Relaxed structures: LiCd

Films of LiCd with (111) faces were cut to different thicknesses. Each has the bulk's composition, and bare surfaces. The in-plane lattice was held at the bulk's, and all atoms relaxed.

LiCd (Fd-3m), relaxed in PBE (Quantum ESPRESSO):
{"group": "Fd-3m", "origin": 2, "cell": {"a": 6.737}, "sites": [["Cd", "8b", 0.125, 0.125, 0.625], ["Li", "8a", 0.125, 0.125, 0.125]]}

The (111) surface of LiCd (Fd-3m), 3.9 Å film, relaxed in PBE (Quantum ESPRESSO):
4
Lattice="4.7638 0 0 -2.3819 4.1256 0 0 0 15.9089" pbc="T T F"
Li 2.382 1.375 6.635
Cd 0 0 7.954
Cd 0 2.75 7.955
Li 2.382 1.375 9.274

The (111) surface of LiCd (Fd-3m), 7.8 Å film, relaxed in PBE (Quantum ESPRESSO):
8
Lattice="4.7638 0 0 -2.3819 4.1256 0 0 0 19.7874" pbc="T T F"
Li 2.382 1.375 6.66
Cd 0 0 7.588
Cd 0 2.75 8.352
Li 2.382 1.375 9.377
Li 0 0 10.41
Cd 0 2.75 11.435
Cd 2.382 1.375 12.199
Li 0 0 13.127

The (111) surface of LiCd (Fd-3m), 11.6 Å film, relaxed in PBE (Quantum ESPRESSO):
12
Lattice="4.7638 0 0 -2.3819 4.1256 0 0 0 23.666" pbc="T T F"
Li 2.382 1.375 6.658
Cd 0 0 7.568
Cd 0 2.75 8.293
Li 2.382 1.375 9.509
Li 0 0 10.445
Cd 0 2.75 11.255
Cd 2.382 1.375 12.411
Li 0 0 13.221
Li 0 2.75 14.156
Cd 2.382 1.375 15.373
Cd 0 0 16.098
Li 0 2.75 17.008

The (111) surface of LiCd (Fd-3m), 15.5 Å film, relaxed in PBE (Quantum ESPRESSO):
16
Lattice="4.7638 0 0 -2.3819 4.1256 0 0 0 27.5445" pbc="T T F"
Li 2.382 1.375 6.627
Cd 0 0 7.569
Cd 0 2.75 8.274
Li 2.382 1.375 9.439
Li 0 0 10.456
Cd 0 2.75 11.245
Cd 2.382 1.375 12.329
Li 0 0 13.35
Li 0 2.75 14.195
Cd 2.382 1.375 15.215
Cd 0 0 16.299
Li 0 2.75 17.088
Li 2.382 1.375 18.105
Cd 0 0 19.271
Cd 0 2.75 19.976
Li 2.382 1.375 20.917
